Relaxed structures: InS

In InS, one S atom in 14 (site 2 of 2) was replaced by As, Sb or Bi. All runs used one cell of 28 atoms, in which the atoms and the lattice relaxed.

As substituting for S (site 2 of 2) in InS (R3m), 1 in 14, relaxed in PBE+D3(BJ) (VASP):
{"group": "R3", "cell": {"a": 10.366, "c": 23.719}, "sites": [["As", "3a", 0, 0, 0.1248], ["In", "3a", 0, 0, 0.283], ["In", "3a", 0, 0, 0.3999], ["In", "9b", 0.0481, 0.8105, 0.0702], ["In", "9b", 0.0483, 0.8073, 0.9511], ["In", "9b", 0.1405, 0.4299, 0.399], ["In", "9b", 0.1424, 0.4289, 0.2812], ["S", "3a", 0, 0, 0.904], ["S", "9b", 0.0423, 0.81, 0.7813], ["S", "9b", 0.047, 0.808, 0.5664], ["S", "9b", 0.142, 0.4327, 0.1152], ["S", "9b", 0.1446, 0.4296, 0.8998]]}

Sb substituting for S (site 2 of 2) in InS (R3m), 1 in 14, relaxed in PBE+D3(BJ) (VASP):
{"group": "R3", "cell": {"a": 10.413, "c": 23.925}, "sites": [["In", "3a", 0, 0, 0.5711], ["In", "3a", 0, 0, 0.6866], ["In", "9b", 0.0477, 0.806, 0.2364], ["In", "9b", 0.0505, 0.8033, 0.3544], ["In", "9b", 0.1388, 0.4316, 0.6838], ["In", "9b", 0.1428, 0.43, 0.5669], ["S", "3a", 0, 0, 0.1908], ["S", "9b", 0.0384, 0.8094, 0.066], ["S", "9b", 0.0464, 0.8082, 0.8522], ["S", "9b", 0.1405, 0.4341, 0.4002], ["S", "9b", 0.1454, 0.4315, 0.1868], ["Sb", "3a", 0, 0, 0.4152]]}

Bi substituting for S (site 2 of 2) in InS (R3m), 1 in 14, relaxed in PBE+D3(BJ) (VASP):
{"group": "R3", "cell": {"a": 10.429, "c": 24.101}, "sites": [["Bi", "3a", 0, 0, 0.1321], ["In", "3a", 0, 0, 0.2872], ["In", "3a", 0, 0, 0.4018], ["In", "9b", 0.047, 0.8054, 0.9503], ["In", "9b", 0.0505, 0.8021, 0.0675], ["In", "9b", 0.1385, 0.4323, 0.3978], ["In", "9b", 0.1435, 0.4308, 0.2815], ["S", "3a", 0, 0, 0.9052], ["S", "9b", 0.0372, 0.8088, 0.7794], ["S", "9b", 0.0463, 0.8088, 0.5666], ["S", "9b", 0.1397, 0.4335, 0.1138], ["S", "9b", 0.1455, 0.4325, 0.9023]]}
